Y2Co3RhB4C2 (C222)

This crystal was built from YRh2B2C (I4/mmm) by replacing 75% of the Rh by Co in an ordered pattern.

How was it computed?
r2SCAN: meta-GGA DFT (VASP), gave the structure
RPA@r2SCAN: random-phase approximation (VASP), at the r2SCAN geometry

Computing times, on virtual CPUs of a shared Intel Xeon server
Method | k-points | One run
r2SCAN (VASP) | 7×6×7 | not given
r2SCAN (GPAW) | 7×6×7 | 5.1 min on 8 CPUs
OFR2 (VASP) | 7×6×7 | not given
RPA@r2SCAN (VASP) | n/a | not given
One run is the wall time to compute the 12-atom cell from scratch, at fixed geometry with those k-points, plus any analysis of its bands, orbitals and charges, which differs between methods. The RPA's time for a cell covers about twenty starts of its program, on the primitive cell and several k-meshes, which count as one run.

The properties listed below are for a state with no moment on Co. The formation energy's elemental references include diamond-cubic C. The RPA's numerical error is about 5 meV per atom in a crystal with a clear gap and 15 in one without, or at times three times that, so it doesn't resolve smaller differences. Its formation energies count from magnetic elements whose own energies can be 0.1 to 0.2 eV per atom off. The density of states is a broadened average over interpolated bands, and can be 20% or more from the value at the Fermi level itself.

Where are the atoms?
data_Y2Co3RhB4C2
_symmetry_space_group_name_H-M 'C222'
_symmetry_Int_Tables_number 21
_cell_length_a 5.042
_cell_length_b 10.394
_cell_length_c 5.043
_cell_angle_alpha 90
_cell_angle_beta 90
_cell_angle_gamma 90
loop_
_atom_site_label
_atom_site_fract_x
_atom_site_fract_y
_atom_site_fract_z
B1 0.2421 0.1053 0.2393
C1 0.25 0.25 0.2468
Y1 0.25 0.25 0.7487
Co1 0 0 0.5
Co2 0 0.5 0
Rh1 0 0.5 0.5
Co3 0 0 0

What is known of its stability?
At 0 K, the machine-learned potential SevenNet-0 finds no imaginary vibration in a supercell of 48 atoms. Its r2SCAN energy of mixing from YRh2B2C and YCo2B2C in the I4/mmm structure is +5 meV/atom. In RPA@r2SCAN (VASP), at the r2SCAN geometry, this crystal's energy of mixing from YRh2B2C and YCo2B2C in the I4/mmm structure is −3.8 meV/atom.

What does the calculation predict?
Property | Method and value
Formation energy (eV/atom) | r2SCAN gives −0.506, RPA@r2SCAN gives −0.470
Volume per atom (Å³) | r2SCAN gives 11.01
Density of states within 0.4 eV of E_F (states/eV per atom) | r2SCAN gives 0.69

It has no band gap in r2SCAN, and the states at the Fermi level are mainly Co d.